ScTaN2O (P4mm)

This crystal was modelled from LaTaN2O (P4mm) by replacing La by Sc.

How was it computed?
Structure relaxed by HSE06 in our DFT code. Also run on that structure: RPA@r2SCAN (VASP). Relaxed separately: r2SCAN (our DFT code) and the machine-learned potential SevenNet-l3i5+D3(BJ).

Computing times, on virtual CPUs of a shared AMD EPYC server
Method | k-points | One run
HSE06 (our DFT code) | 6×6×6 | 56 s on 1 CPU
HSE06 (VASP) | 4×4×4 | not given
r2SCAN (our DFT code) | 6×6×6 | 24 s on 1 CPU
rSCAN (Quantum ESPRESSO) | 6×6×6 | not given
HSE12 (VASP) | 4×4×3 | not given
RPA@r2SCAN (VASP) | n/a | not given
SevenNet-l3i5+D3(BJ) | n/a | under 1 s on 1 CPU
One run is the wall time to compute the 5-atom cell from scratch, at fixed geometry with those k-points, plus any analysis of its bands, orbitals and charges, which differs between methods. Semilocal runs correct the energies, forces and stresses of HSE06 (VASP) for a coarse k-mesh, and a single run's time leaves them out. The RPA's time for a cell covers about twenty starts of its program, on the primitive cell and several k-meshes, which count as one run.

A machine-learned potential finds that this structure, once disturbed, distorts and gains at least 189 meV per atom. The RPA's numerical error is about 5 meV per atom in a crystal with a clear gap and 15 in one without, or at times three times that, so it doesn't resolve smaller differences.

Where are the atoms?
The crystal is tetragonal (P4mm). Its primitive cell in fractional coordinates:
a, b, c = 3.817, 3.817, 4.85 Å; α, β, γ = 90°, 90°, 90°
N 0.5 0 0.3215
N 0 0.5 0.3215
O 0.5 0.5 0.8359
Sc 0 0 0.1326
Ta 0.5 0.5 0.4597

Sc has 4 N at 2.12 Å; Ta has 4 N at 2.02 and 1 O at 1.82 Å.

What does the calculation predict?
Property | HSE06 | r2SCAN | RPA@r2SCAN | SevenNet-l3i5+D3(BJ)
Band gap (eV) | 2.39 | 1.70 | n/a | n/a
Formation energy (eV/atom) | −1.856 | −1.973 | −1.793 | −1.832
Volume per atom (Å³) | 14.13 | 13.97 | n/a | 13.93
Highest TO phonon at Γ (cm⁻¹) | n/a | n/a | n/a | 764

In HSE06 the gap is indirect; the conduction edge is mainly Ta d and Sc d. LDA in the program VASP disagrees on the band gap, giving 1.03 eV.

What is known of its stability?
At 0 K, LDA in the program VASP finds no imaginary vibration at the zone centre, though BEEF-vdW in the program VASP finds it unstable against strain.